Relaxed structures from a DFT study of Re on Mo's site in MoS2 (P63/mmc)

They can include metastable forms and reference structures, such as a clean host or a free molecule. Learned potentials proposed many of the starting structures, and made any amorphous part.

A periodic cell (Mo17ReS36, charge +1), relaxed in r2SCAN+rVV10:
54
Lattice="9.5196 0 0 4.7598 8.2442 0 0 0 12.4361" pbc="T T T"
S 1.559 0.917 1.576
S 4.745 0.912 1.572
S 7.935 0.92 1.577
S 9.505 3.645 1.576
S 3.161 3.66 1.565
S 6.329 3.659 1.564
S 4.745 6.404 1.563
S 7.916 6.406 1.565
S 11.093 6.405 1.57
Mo 3.152 1.827 3.123
Mo 6.331 1.825 3.123
Re 9.503 1.824 3.123
Mo 4.741 4.57 3.123
Mo 7.91 4.566 3.123
Mo 11.091 4.566 3.124
Mo 6.322 7.316 3.123
Mo 9.499 7.317 3.123
Mo 12.679 7.319 3.123
S 1.559 0.916 4.671
S 4.746 0.911 4.675
S 7.935 0.919 4.669
S 9.505 3.644 4.671
S 3.163 3.659 4.682
S 6.33 3.658 4.682
S 4.745 6.403 4.683
S 7.917 6.404 4.681
S 11.093 6.405 4.676
S 3.173 1.832 7.771
S 6.346 1.832 7.77
S 9.519 1.832 7.771
S 4.759 4.58 7.771
S 7.933 4.58 7.771
S 11.106 4.58 7.771
S 6.346 7.328 7.771
S 9.519 7.328 7.771
S 12.692 7.328 7.77
Mo 1.591 0.92 9.323
Mo 4.764 0.92 9.322
Mo 7.938 0.92 9.322
Mo 3.177 3.668 9.322
Mo 6.351 3.668 9.323
Mo 9.524 3.669 9.323
Mo 4.764 6.417 9.322
Mo 7.938 6.417 9.323
Mo 11.111 6.417 9.322
S 3.173 1.831 10.875
S 6.346 1.831 10.875
S 9.519 1.831 10.874
S 4.759 4.579 10.874
S 7.933 4.579 10.875
S 11.106 4.58 10.875
S 6.346 7.328 10.875
S 9.519 7.328 10.875
S 12.692 7.328 10.874

A periodic cell (Mo17ReS36, charge -1), relaxed in r2SCAN+rVV10:
54
Lattice="9.5196 0 0 4.7598 8.2442 0 0 0 12.4361" pbc="T T T"
S 9.531 3.76 1.482
S 4.774 6.367 1.548
S 7.965 6.426 1.536
S 11.104 6.436 1.539
S 1.515 0.913 1.609
S 4.77 0.944 1.562
S 8.033 0.913 1.614
S 3.172 3.661 1.56
S 6.377 3.658 1.559
Mo 3.158 1.829 3.11
Mo 6.38 1.828 3.109
Re 9.524 2.062 3.107
Mo 4.765 4.558 3.11
Mo 7.986 4.614 3.107
Mo 11.08 4.617 3.105
Mo 6.356 7.232 3.109
Mo 12.704 7.238 3.108
Mo 9.526 7.35 3.109
S 1.51 0.914 4.608
S 8.032 0.91 4.609
S 4.771 0.946 4.657
S 3.169 3.662 4.656
S 6.38 3.659 4.657
S 9.536 3.761 4.727
S 4.772 6.367 4.668
S 7.965 6.426 4.682
S 11.105 6.434 4.675
S 3.188 1.834 7.77
S 6.356 1.834 7.771
S 9.532 1.837 7.772
S 4.771 4.577 7.771
S 7.945 4.583 7.77
S 11.117 4.584 7.769
S 6.359 7.333 7.773
S 9.53 7.33 7.772
S 12.71 7.335 7.771
Mo 1.604 0.928 9.326
Mo 4.777 0.917 9.327
Mo 7.951 0.928 9.328
Mo 3.189 3.67 9.326
Mo 6.362 3.669 9.327
Mo 9.535 3.67 9.326
Mo 4.777 6.413 9.325
Mo 7.952 6.418 9.328
Mo 11.122 6.423 9.324
S 3.187 1.836 10.883
S 6.358 1.835 10.883
S 9.533 1.838 10.883
S 4.771 4.58 10.884
S 7.946 4.583 10.883
S 11.117 4.586 10.881
S 6.357 7.332 10.878
S 9.534 7.33 10.885
S 12.709 7.332 10.878

A periodic cell (Mo17ReS36, atomic moments summing to 0.9 μB), relaxed in r2SCAN+rVV10:
54
Lattice="9.5196 0 0 4.7598 8.2442 0 0 0 12.4361" pbc="T T T"
S 9.519 3.699 1.526
S 4.757 6.377 1.547
S 7.937 6.405 1.545
S 11.097 6.411 1.546
S 1.532 0.908 1.585
S 4.755 0.918 1.559
S 7.975 0.907 1.586
S 3.164 3.65 1.554
S 6.352 3.652 1.553
Mo 3.152 1.822 3.107
Mo 6.35 1.823 3.107
Re 9.508 1.938 3.107
Mo 4.753 4.553 3.107
Mo 7.944 4.58 3.107
Mo 11.089 4.584 3.106
Mo 6.334 7.258 3.108
Mo 9.511 7.319 3.107
Mo 12.688 7.263 3.107
S 1.535 0.906 4.63
S 7.975 0.907 4.628
S 4.755 0.918 4.654
S 3.164 3.65 4.659
S 6.353 3.652 4.66
S 9.521 3.699 4.687
S 4.756 6.376 4.666
S 7.938 6.405 4.67
S 11.097 6.411 4.667
S 3.173 1.83 7.77
S 6.346 1.83 7.77
S 9.519 1.831 7.771
S 4.759 4.577 7.771
S 7.932 4.578 7.77
S 11.106 4.579 7.77
S 6.346 7.327 7.771
S 9.519 7.327 7.771
S 12.694 7.328 7.77
Mo 1.591 0.92 9.324
Mo 4.764 0.917 9.324
Mo 7.938 0.919 9.324
Mo 3.177 3.666 9.324
Mo 6.351 3.666 9.324
Mo 9.524 3.667 9.323
Mo 4.765 6.413 9.323
Mo 7.938 6.415 9.324
Mo 11.111 6.416 9.323
S 3.173 1.83 10.878
S 6.346 1.83 10.878
S 9.52 1.831 10.877
S 4.759 4.577 10.877
S 7.933 4.578 10.877
S 11.106 4.579 10.876
S 6.346 7.326 10.876
S 9.52 7.326 10.878
S 12.694 7.326 10.876

A periodic cell (Mo37ReS76, charge +1), relaxed in r2SCAN+rVV10:
114
Lattice="-11.1062 -8.2442 0 1.5866 -13.7404 0 -3.1732 -5.4962 12.4361" pbc="T T T"
S -7.965 -21.067 1.569
S -9.534 -18.347 1.569
S -6.356 -18.325 1.558
S -7.947 -15.586 1.56
S -4.77 -15.577 1.559
S -1.596 -15.576 1.56
S -9.535 -12.839 1.559
S -6.362 -12.832 1.562
S -3.184 -12.828 1.56
S 0 -12.822 1.568
S -11.121 -10.09 1.558
S -7.955 -10.082 1.56
S -4.781 -10.081 1.559
S -1.608 -10.081 1.558
S -6.368 -7.331 1.56
S -3.194 -7.334 1.559
S -0.016 -7.344 1.559
S -4.771 -4.584 1.559
S -1.601 -4.593 1.559
Re -9.535 -20.159 3.118
Mo -6.367 -20.154 3.118
Mo -7.946 -17.418 3.118
Mo -4.769 -17.407 3.117
Mo -9.534 -14.672 3.117
Mo -6.359 -14.666 3.117
Mo -3.181 -14.658 3.117
Mo -0.007 -14.659 3.117
Mo -11.12 -11.921 3.117
Mo -7.952 -11.914 3.117
Mo -4.772 -11.911 3.117
Mo -1.595 -11.91 3.117
Mo -9.541 -9.162 3.118
Mo -6.368 -9.162 3.117
Mo -3.193 -9.165 3.117
Mo -0.014 -9.176 3.117
Mo -4.78 -6.413 3.117
Mo -1.602 -6.426 3.116
Mo -3.181 -3.668 3.116
S -7.964 -21.067 4.667
S -9.535 -18.346 4.667
S -6.356 -18.325 4.677
S -3.184 -18.324 4.674
S -11.122 -15.588 4.674
S -7.947 -15.586 4.674
S -4.77 -15.577 4.674
S -1.596 -15.577 4.674
S -9.535 -12.839 4.674
S -6.362 -12.832 4.672
S -3.184 -12.828 4.674
S 0 -12.823 4.667
S -11.121 -10.091 4.676
S -7.954 -10.082 4.674
S -4.781 -10.081 4.674
S -1.608 -10.081 4.676
S -6.367 -7.332 4.675
S -3.194 -7.334 4.674
S -1.601 -4.593 4.674
S -11.105 -22.899 7.774
S -9.518 -20.151 7.776
S -6.346 -20.152 7.775
S -11.105 -17.403 7.775
S -7.932 -17.403 7.775
S -4.759 -17.403 7.775
S -1.585 -17.403 7.774
S -12.692 -14.656 7.775
S -9.518 -14.655 7.775
S -6.345 -14.655 7.775
S -3.172 -14.655 7.775
S -11.105 -11.907 7.774
S -7.932 -11.907 7.775
S -4.759 -11.907 7.775
S -1.585 -11.907 7.775
S -9.518 -9.159 7.775
S -6.346 -9.159 7.775
S -3.172 -9.159 7.775
S -4.759 -6.411 7.774
Mo -9.52 -23.817 9.33
Mo -11.106 -21.069 9.331
Mo -7.933 -21.069 9.331
Mo -12.693 -18.321 9.33
Mo -9.519 -18.321 9.332
Mo -6.346 -18.321 9.33
Mo -3.173 -18.321 9.33
Mo -11.106 -15.573 9.331
Mo -7.933 -15.573 9.331
Mo -4.76 -15.573 9.331
Mo -1.587 -15.573 9.33
Mo -12.693 -12.825 9.329
Mo -9.519 -12.825 9.331
Mo -6.346 -12.825 9.331
Mo -3.173 -12.825 9.331
Mo -7.933 -10.077 9.331
Mo -4.76 -10.077 9.331
Mo -6.347 -7.329 9.331
Mo -3.173 -7.329 9.331
S -11.105 -22.9 10.886
S -7.932 -22.9 10.887
S -12.692 -20.151 10.887
S -9.518 -20.151 10.888
S -6.345 -20.152 10.887
S -11.105 -17.403 10.887
S -7.931 -17.404 10.887
S -4.758 -17.404 10.887
S -1.585 -17.403 10.885
S -12.691 -14.655 10.886
S -9.518 -14.655 10.887
S -6.345 -14.655 10.887
S -3.172 -14.655 10.886
S -11.105 -11.908 10.886
S -7.932 -11.907 10.887
S -4.759 -11.907 10.887
S -6.345 -9.159 10.887
S -3.172 -9.159 10.887
S -4.759 -6.411 10.887

A periodic cell (Mo37ReS76, charge -1), relaxed in r2SCAN+rVV10:
114
Lattice="-11.1062 -8.2442 0 1.5866 -13.7404 0 -3.1732 -5.4962 12.4361" pbc="T T T"
S -9.52 -18.241 1.484
S -1.598 -15.591 1.537
S -7.915 -10.093 1.531
S -8.017 -21.083 1.605
S -6.362 -18.332 1.553
S -7.925 -15.562 1.555
S -4.755 -15.58 1.555
S -9.506 -12.831 1.552
S -6.326 -12.826 1.554
S -3.14 -12.829 1.554
S 0.081 -12.831 1.602
S -11.108 -10.124 1.552
S -4.75 -10.08 1.559
S -1.574 -10.084 1.553
S -6.377 -7.335 1.555
S -3.184 -7.336 1.553
S -0.004 -7.317 1.555
S -4.779 -4.593 1.555
S -1.601 -4.592 1.551
Mo -6.377 -20.162 3.109
Re -9.517 -19.935 3.108
Mo -7.961 -17.392 3.109
Mo -4.775 -17.412 3.109
Mo -9.514 -14.651 3.109
Mo -6.332 -14.655 3.109
Mo -3.159 -14.666 3.109
Mo -0.001 -14.749 3.109
Mo -11.107 -11.939 3.109
Mo -7.911 -11.902 3.109
Mo -4.736 -11.913 3.109
Mo -1.557 -11.912 3.109
Mo -9.509 -9.265 3.109
Mo -6.354 -9.17 3.109
Mo -3.161 -9.163 3.109
Mo 0.028 -9.148 3.109
Mo -4.778 -6.423 3.109
Mo -1.598 -6.415 3.108
Mo -3.193 -3.669 3.109
S -11.025 -21.076 4.616
S -8.018 -21.082 4.612
S -6.362 -18.332 4.664
S -3.191 -18.334 4.663
S -9.519 -18.24 4.734
S -11.11 -15.561 4.662
S -7.925 -15.562 4.662
S -4.755 -15.58 4.663
S -1.597 -15.592 4.681
S -9.505 -12.831 4.665
S -6.326 -12.826 4.663
S -3.14 -12.829 4.664
S -11.107 -10.125 4.666
S -7.915 -10.092 4.687
S -4.75 -10.08 4.659
S -1.573 -10.084 4.665
S -6.377 -7.335 4.662
S -3.184 -7.336 4.664
S -1.601 -4.593 4.667
S -11.106 -22.899 7.769
S -6.347 -20.151 7.769
S -9.519 -20.149 7.771
S -11.105 -17.402 7.771
S -7.933 -17.403 7.77
S -4.759 -17.404 7.771
S -1.586 -17.403 7.77
S -12.693 -14.655 7.772
S -9.519 -14.655 7.772
S -6.345 -14.655 7.771
S -3.172 -14.656 7.77
S -11.105 -11.91 7.769
S -7.934 -11.908 7.772
S -4.759 -11.907 7.77
S -1.585 -11.907 7.767
S -9.519 -9.159 7.77
S -6.346 -9.159 7.77
S -3.171 -9.16 7.77
S -4.758 -6.411 7.771
Mo -9.52 -23.819 9.326
Mo -11.106 -21.067 9.326
Mo -7.933 -21.068 9.326
Mo -12.692 -18.321 9.327
Mo -9.519 -18.319 9.327
Mo -6.347 -18.32 9.328
Mo -3.172 -18.319 9.327
Mo -11.106 -15.573 9.329
Mo -7.932 -15.573 9.328
Mo -4.758 -15.573 9.327
Mo -1.586 -15.572 9.327
Mo -12.693 -12.823 9.328
Mo -9.521 -12.825 9.329
Mo -6.346 -12.824 9.327
Mo -3.173 -12.825 9.325
Mo -7.933 -10.076 9.326
Mo -4.759 -10.077 9.326
Mo -6.346 -7.328 9.327
Mo -3.172 -7.33 9.327
S -11.105 -22.899 10.883
S -7.933 -22.9 10.882
S -12.693 -20.152 10.883
S -9.519 -20.151 10.883
S -6.345 -20.152 10.882
S -11.105 -17.404 10.884
S -7.932 -17.404 10.885
S -4.757 -17.404 10.886
S -1.586 -17.401 10.884
S -12.693 -14.655 10.884
S -9.518 -14.655 10.886
S -6.344 -14.655 10.883
S -3.172 -14.655 10.883
S -11.107 -11.907 10.887
S -7.933 -11.907 10.884
S -4.758 -11.907 10.883
S -6.346 -9.16 10.883
S -3.172 -9.162 10.885
S -4.758 -6.411 10.883

A periodic cell (Mo37ReS76, atomic moments summing to 0.9 μB), relaxed in r2SCAN+rVV10:
114
Lattice="-11.1062 -8.2442 0 1.5866 -13.7404 0 -3.1732 -5.4962 12.4361" pbc="T T T"
S -9.523 -18.295 1.533
S -1.595 -15.591 1.546
S -7.93 -10.095 1.545
S -7.984 -21.08 1.584
S -6.356 -18.332 1.553
S -7.932 -15.575 1.553
S -4.761 -15.584 1.555
S -9.517 -12.839 1.553
S -6.339 -12.834 1.554
S -3.158 -12.835 1.556
S 0.039 -12.834 1.581
S -11.111 -10.112 1.55
S -4.761 -10.087 1.557
S -1.586 -10.085 1.554
S -6.371 -7.34 1.556
S -3.186 -7.341 1.554
S -0.008 -7.33 1.554
S -4.772 -4.596 1.555
S -1.598 -4.597 1.553
Mo -6.368 -20.161 3.11
Re -9.527 -20.056 3.11
Mo -7.944 -17.404 3.109
Mo -4.769 -17.417 3.11
Mo -9.521 -14.666 3.109
Mo -6.345 -14.665 3.109
Mo -3.169 -14.67 3.109
Mo -0.003 -14.72 3.109
Mo -11.112 -11.936 3.109
Mo -7.927 -11.919 3.109
Mo -4.751 -11.921 3.11
Mo -1.575 -11.914 3.11
Mo -9.524 -9.227 3.11
Mo -6.357 -9.176 3.11
Mo -3.175 -9.172 3.11
Mo 0.004 -9.159 3.11
Mo -4.777 -6.428 3.11
Mo -1.599 -6.425 3.109
Mo -3.186 -3.676 3.109
S -7.984 -21.08 4.636
S 0.039 -12.835 4.637
S -9.523 -18.295 4.686
S -6.356 -18.332 4.666
S -3.185 -18.336 4.664
S -11.114 -15.574 4.665
S -7.932 -15.575 4.666
S -4.761 -15.584 4.664
S -1.595 -15.591 4.673
S -9.517 -12.839 4.665
S -6.339 -12.834 4.665
S -3.158 -12.835 4.664
S -11.111 -10.113 4.668
S -7.93 -10.095 4.675
S -4.761 -10.087 4.662
S -1.586 -10.086 4.665
S -6.371 -7.34 4.664
S -3.186 -7.341 4.665
S -1.598 -4.598 4.665
S -11.105 -22.9 7.771
S -9.519 -20.151 7.772
S -6.346 -20.152 7.771
S -11.105 -17.403 7.772
S -7.932 -17.403 7.772
S -4.759 -17.404 7.772
S -1.586 -17.404 7.771
S -12.692 -14.656 7.773
S -9.519 -14.655 7.773
S -6.346 -14.656 7.772
S -3.172 -14.656 7.771
S -11.105 -11.909 7.772
S -7.933 -11.908 7.772
S -4.759 -11.908 7.771
S -1.585 -11.908 7.77
S -9.519 -9.159 7.772
S -6.346 -9.16 7.771
S -3.172 -9.16 7.771
S -4.759 -6.412 7.772
Mo -9.519 -23.816 9.327
Mo -11.105 -21.067 9.327
Mo -7.932 -21.067 9.327
Mo -12.692 -18.32 9.327
Mo -9.519 -18.32 9.328
Mo -6.345 -18.32 9.328
Mo -3.172 -18.319 9.327
Mo -11.105 -15.571 9.329
Mo -7.932 -15.571 9.328
Mo -4.759 -15.572 9.328
Mo -1.586 -15.572 9.327
Mo -12.692 -12.823 9.328
Mo -9.519 -12.824 9.329
Mo -6.346 -12.823 9.327
Mo -3.172 -12.824 9.326
Mo -7.932 -10.075 9.327
Mo -4.759 -10.075 9.327
Mo -6.346 -7.328 9.327
Mo -3.172 -7.328 9.328
S -11.105 -22.9 10.882
S -7.932 -22.9 10.882
S -12.692 -20.152 10.882
S -9.519 -20.152 10.884
S -6.345 -20.152 10.883
S -11.106 -17.404 10.883
S -7.932 -17.404 10.883
S -4.758 -17.404 10.884
S -1.586 -17.403 10.882
S -12.693 -14.655 10.884
S -9.519 -14.656 10.884
S -6.345 -14.655 10.883
S -3.172 -14.655 10.883
S -11.106 -11.908 10.885
S -7.932 -11.907 10.883
S -4.759 -11.908 10.882
S -6.346 -9.16 10.882
S -3.172 -9.161 10.883
S -4.76 -6.411 10.883

A periodic cell (Mo17ReS36, charge +1), relaxed in HSE06:
54
Lattice="9.5196 0 0 4.7598 8.2442 0 0 0 12.4361" pbc="T T T"
S 1.557 0.916 1.595
S 4.743 0.911 1.591
S 7.933 0.918 1.596
S 9.504 3.644 1.595
S 3.16 3.659 1.584
S 6.328 3.658 1.583
S 4.743 6.403 1.582
S 7.915 6.404 1.584
S 11.092 6.404 1.589
Mo 3.152 1.827 3.123
Mo 6.331 1.825 3.123
Re 9.503 1.824 3.123
Mo 4.741 4.57 3.123
Mo 7.91 4.566 3.123
Mo 11.091 4.566 3.124
Mo 6.322 7.316 3.123
Mo 9.499 7.317 3.123
Mo 12.679 7.319 3.123
S 7.933 0.917 4.65
S 1.558 0.914 4.652
S 4.745 0.91 4.656
S 9.503 3.643 4.652
S 3.161 3.658 4.663
S 6.328 3.657 4.663
S 4.743 6.402 4.663
S 7.915 6.403 4.662
S 11.092 6.404 4.657
S 3.174 1.833 7.79
S 6.347 1.833 7.789
S 9.521 1.833 7.79
S 4.76 4.581 7.79
S 7.934 4.581 7.79
S 11.107 4.581 7.79
S 6.348 7.33 7.79
S 9.52 7.329 7.79
S 12.694 7.33 7.789
Mo 1.591 0.92 9.323
Mo 4.765 0.92 9.322
Mo 7.938 0.921 9.322
Mo 3.178 3.668 9.322
Mo 6.351 3.669 9.323
Mo 9.524 3.669 9.323
Mo 4.764 6.417 9.322
Mo 7.938 6.417 9.323
Mo 11.111 6.417 9.322
S 3.175 1.833 10.856
S 6.348 1.832 10.856
S 9.521 1.833 10.855
S 4.761 4.581 10.855
S 7.934 4.581 10.856
S 11.107 4.581 10.856
S 6.348 7.329 10.856
S 9.521 7.329 10.856
S 12.694 7.329 10.856

A periodic cell (Mo17ReS36, charge -1), relaxed in HSE06:
54
Lattice="9.5196 0 0 4.7598 8.2442 0 0 0 12.4361" pbc="T T T"
S 9.532 3.771 1.502
S 1.503 0.912 1.639
S 4.771 0.945 1.583
S 8.044 0.909 1.644
S 3.163 3.656 1.582
S 6.38 3.656 1.581
S 4.773 6.358 1.57
S 7.961 6.43 1.558
S 11.101 6.437 1.557
Mo 3.156 1.828 3.109
Mo 6.385 1.828 3.108
Re 9.523 2.101 3.108
Mo 4.764 4.548 3.109
Mo 7.984 4.616 3.108
Mo 11.078 4.62 3.107
Mo 6.35 7.221 3.109
Mo 12.703 7.219 3.107
Mo 9.526 7.352 3.108
S 1.502 0.913 4.579
S 4.773 0.946 4.635
S 8.045 0.907 4.572
S 3.161 3.657 4.635
S 6.382 3.656 4.635
S 4.771 6.358 4.646
S 9.534 3.773 4.713
S 7.962 6.429 4.659
S 11.102 6.436 4.658
S 3.187 1.834 7.79
S 6.36 1.834 7.791
S 9.533 1.837 7.792
S 4.773 4.58 7.792
S 7.945 4.584 7.793
S 11.12 4.584 7.792
S 6.36 7.333 7.791
S 9.533 7.333 7.793
S 12.709 7.333 7.79
Mo 1.603 0.924 9.327
Mo 4.777 0.923 9.327
Mo 7.952 0.923 9.327
Mo 3.192 3.669 9.327
Mo 6.362 3.669 9.327
Mo 9.536 3.671 9.326
Mo 4.777 6.417 9.326
Mo 7.951 6.419 9.327
Mo 11.123 6.42 9.325
S 3.186 1.835 10.863
S 6.361 1.834 10.863
S 9.534 1.837 10.863
S 4.773 4.582 10.862
S 7.946 4.584 10.86
S 11.121 4.585 10.86
S 6.359 7.332 10.861
S 9.535 7.332 10.861
S 12.709 7.331 10.861

A periodic cell (Mo17ReS36, net moment 1 μB), relaxed in HSE06:
54
Lattice="9.5196 0 0 4.7598 8.2442 0 0 0 12.4361" pbc="T T T"
S 1.521 0.906 1.615
S 4.744 0.916 1.586
S 7.968 0.906 1.617
S 3.152 3.646 1.582
S 6.343 3.647 1.581
S 9.51 3.701 1.558
S 4.744 6.371 1.575
S 7.925 6.406 1.573
S 11.086 6.413 1.572
Mo 3.144 1.819 3.115
Mo 6.34 1.82 3.115
Re 9.499 1.945 3.115
Mo 4.745 4.548 3.114
Mo 7.93 4.581 3.114
Mo 11.083 4.587 3.114
Mo 6.321 7.252 3.114
Mo 9.502 7.322 3.115
Mo 12.681 7.257 3.114
S 1.521 0.905 4.614
S 4.744 0.916 4.644
S 7.969 0.906 4.612
S 3.152 3.647 4.646
S 6.343 3.648 4.647
S 9.51 3.701 4.67
S 4.745 6.37 4.654
S 7.926 6.405 4.656
S 11.087 6.412 4.657
S 3.174 1.83 7.795
S 6.348 1.83 7.795
S 9.521 1.831 7.795
S 4.761 4.578 7.796
S 7.933 4.579 7.796
S 11.108 4.579 7.795
S 6.347 7.328 7.795
S 9.52 7.328 7.796
S 12.695 7.328 7.795
Mo 1.591 0.918 9.329
Mo 4.764 0.918 9.329
Mo 7.938 0.918 9.33
Mo 3.178 3.665 9.329
Mo 6.351 3.665 9.329
Mo 9.524 3.666 9.329
Mo 4.765 6.414 9.329
Mo 7.937 6.415 9.329
Mo 11.111 6.415 9.329
S 3.174 1.83 10.864
S 6.348 1.83 10.864
S 9.521 1.831 10.864
S 4.761 4.578 10.863
S 7.934 4.579 10.863
S 11.108 4.579 10.863
S 6.347 7.327 10.863
S 9.521 7.327 10.863
S 12.695 7.327 10.863

A periodic cell (Mo17ReS36, charge +1), relaxed in DD-RSH-CAM:
54
Lattice="9.5196 0 0 4.7598 8.2442 0 0 0 12.4361" pbc="T T T"
S 1.558 0.916 1.596
S 4.744 0.911 1.591
S 7.933 0.918 1.596
S 9.504 3.644 1.595
S 3.16 3.659 1.584
S 6.328 3.658 1.583
S 4.743 6.403 1.583
S 7.915 6.404 1.585
S 11.092 6.404 1.59
Mo 3.152 1.827 3.123
Mo 6.331 1.825 3.123
Re 9.503 1.824 3.123
Mo 4.741 4.57 3.123
Mo 7.91 4.566 3.123
Mo 11.091 4.566 3.124
Mo 6.322 7.316 3.123
Mo 9.499 7.317 3.123
Mo 12.679 7.318 3.123
S 7.934 0.918 4.65
S 1.558 0.915 4.651
S 4.745 0.91 4.655
S 9.503 3.643 4.652
S 3.161 3.658 4.662
S 6.328 3.657 4.663
S 4.744 6.402 4.663
S 7.915 6.403 4.661
S 11.092 6.404 4.657
S 3.174 1.833 7.79
S 6.347 1.833 7.79
S 9.521 1.833 7.791
S 4.76 4.581 7.791
S 7.934 4.581 7.79
S 11.107 4.581 7.79
S 6.348 7.329 7.79
S 9.52 7.329 7.79
S 12.693 7.329 7.79
Mo 1.592 0.92 9.323
Mo 4.765 0.92 9.322
Mo 7.938 0.921 9.322
Mo 3.178 3.669 9.322
Mo 6.351 3.669 9.323
Mo 9.524 3.669 9.323
Mo 4.765 6.417 9.322
Mo 7.938 6.417 9.323
Mo 11.111 6.417 9.322
S 3.175 1.832 10.855
S 6.347 1.832 10.855
S 9.521 1.833 10.855
S 4.76 4.58 10.855
S 7.934 4.58 10.856
S 11.107 4.581 10.856
S 6.348 7.329 10.856
S 9.521 7.329 10.856
S 12.693 7.329 10.855

A periodic cell (Mo17ReS36, charge -1), relaxed in DD-RSH-CAM:
54
Lattice="9.5196 0 0 4.7598 8.2442 0 0 0 12.4361" pbc="T T T"
S 9.533 3.77 1.504
S 1.506 0.912 1.637
S 4.771 0.945 1.583
S 8.041 0.909 1.642
S 3.164 3.656 1.582
S 6.379 3.656 1.581
S 4.773 6.359 1.571
S 7.962 6.429 1.559
S 11.101 6.437 1.557
Mo 3.156 1.829 3.11
Mo 6.383 1.828 3.108
Re 9.523 2.094 3.108
Mo 4.764 4.548 3.109
Mo 7.983 4.615 3.108
Mo 11.08 4.619 3.107
Mo 6.351 7.223 3.109
Mo 12.703 7.222 3.107
Mo 9.526 7.351 3.108
S 1.504 0.913 4.581
S 4.772 0.946 4.635
S 8.042 0.907 4.575
S 3.162 3.657 4.635
S 6.381 3.657 4.635
S 4.771 6.359 4.645
S 9.535 3.772 4.711
S 7.962 6.428 4.658
S 11.103 6.436 4.657
S 3.187 1.834 7.791
S 6.36 1.834 7.791
S 9.533 1.837 7.792
S 4.773 4.58 7.792
S 7.946 4.583 7.793
S 11.12 4.584 7.792
S 6.36 7.333 7.792
S 9.532 7.332 7.793
S 12.709 7.333 7.791
Mo 1.603 0.925 9.327
Mo 4.777 0.922 9.327
Mo 7.952 0.924 9.327
Mo 3.191 3.669 9.327
Mo 6.362 3.669 9.327
Mo 9.536 3.671 9.326
Mo 4.777 6.417 9.325
Mo 7.951 6.419 9.327
Mo 11.123 6.421 9.325
S 3.186 1.835 10.863
S 6.361 1.834 10.863
S 9.533 1.837 10.863
S 4.773 4.582 10.862
S 7.946 4.584 10.861
S 11.12 4.585 10.86
S 6.359 7.332 10.86
S 9.535 7.331 10.861
S 12.709 7.331 10.86

A periodic cell (Mo17ReS36, net moment 1 μB), relaxed in DD-RSH-CAM:
54
Lattice="9.5196 0 0 4.7598 8.2442 0 0 0 12.4361" pbc="T T T"
S 1.522 0.905 1.615
S 4.743 0.916 1.587
S 7.966 0.906 1.616
S 3.152 3.646 1.583
S 6.343 3.648 1.581
S 9.51 3.703 1.559
S 4.744 6.371 1.575
S 7.927 6.406 1.573
S 11.087 6.414 1.572
Mo 3.143 1.818 3.115
Mo 6.339 1.821 3.115
Re 9.497 1.944 3.114
Mo 4.745 4.548 3.115
Mo 7.93 4.581 3.114
Mo 11.084 4.588 3.114
Mo 6.323 7.251 3.114
Mo 9.502 7.322 3.115
Mo 12.682 7.258 3.114
S 1.522 0.904 4.615
S 4.744 0.916 4.643
S 7.967 0.906 4.613
S 3.152 3.646 4.646
S 6.344 3.648 4.647
S 9.51 3.703 4.669
S 4.745 6.37 4.653
S 7.927 6.405 4.656
S 11.088 6.413 4.657
S 3.174 1.83 7.795
S 6.348 1.83 7.795
S 9.52 1.831 7.796
S 4.761 4.578 7.796
S 7.933 4.579 7.796
S 11.107 4.579 7.796
S 6.347 7.327 7.795
S 9.52 7.328 7.796
S 12.694 7.327 7.795
Mo 1.591 0.919 9.329
Mo 4.764 0.918 9.329
Mo 7.938 0.919 9.33
Mo 3.178 3.666 9.329
Mo 6.351 3.665 9.329
Mo 9.524 3.666 9.329
Mo 4.765 6.414 9.329
Mo 7.938 6.415 9.329
Mo 11.111 6.415 9.329
S 3.174 1.83 10.864
S 6.348 1.83 10.864
S 9.521 1.831 10.863
S 4.761 4.577 10.863
S 7.934 4.579 10.862
S 11.108 4.579 10.862
S 6.347 7.327 10.863
S 9.521 7.327 10.863
S 12.695 7.326 10.863
